Crystal record: MgZnSe2 (Fd-3m)

MgZnSe2 was derived from MgZnSe2 (R-3m; itself made from MgO by substitution) by rearranging the Mg and Zn atoms into a pattern of space group Fd-3m.

How was it computed?
The geometry is from PBEsol (GPAW, 550 eV cutoff) under symmetry constraints. Single-point runs followed with the hybrid PBE0 (VASP). Values from the machine-learned potential PET-OMat-S follow a separate relaxation.

Computing times, on virtual CPUs of a shared server
Method | k-points | One run
PBEsol (GPAW) | 4×4×4 | 4.7 min on 6 CPUs
GLLB-SC (GPAW) | 4×4×4 | 1.7 min on 4 CPUs
PBE0 (VASP) | 2×2×2 | not given
PET-OMat-S | n/a | under 1 s on 1 CPU
One run is the wall time to compute the 16-atom cell from scratch, at fixed geometry with those k-points, plus any analysis of its bands, orbitals and charges, which differs between methods.

The PBE0 k-mesh misses a band edge, which was reached by a step of 0.15 eV along the PBEsol bands.

What does the calculation predict?
Band gap (eV): PBEsol gives 0.32, PBE0 gives 1.98
Formation energy (eV/atom): PBEsol gives −0.814, PET-OMat-S gives −0.797
Volume per atom (Å³): PBEsol gives 19.29, PET-OMat-S gives 20.22
Harmonic-mean electron mass (m_e): PBEsol gives 0.216

In PBEsol the gap is indirect; the valence edge is mainly Se p; the conduction edge is mainly Zn s and Mg s.

What is known of its stability?
At 0 K, PET-OMat-S finds it unstable against strain. In PBEsol another ordering, of space group P4/mmm, lies 6 meV/atom lower.

Where are the atoms?
The crystal is cubic (Fd-3m). Its primitive cell in extended XYZ format, in Å:
16
Lattice="3.7926 6.5692 -0.0002 3.7928 -6.569 -0.0002 -0.0002 -4.3794 -6.1934" pbc="T T T"
Mg 1.896 -5.474 -3.097
Mg 0 -2.19 -3.097
Mg 3.793 -2.19 -3.097
Mg 1.896 -3.285 0
Zn 1.896 1.095 -3.097
Zn 0 0 0
Zn 1.896 3.285 0
Zn 3.793 0 0
Se 1.896 -3.285 -4.713
Se 3.848 -6.537 -4.668
Se 3.737 0.032 -4.668
Se 5.689 -3.348 -4.668
Se 3.848 -4.411 -1.526
Se 1.896 -1.031 -1.526
Se 5.689 -1.095 -1.481
Se 3.737 2.158 -1.526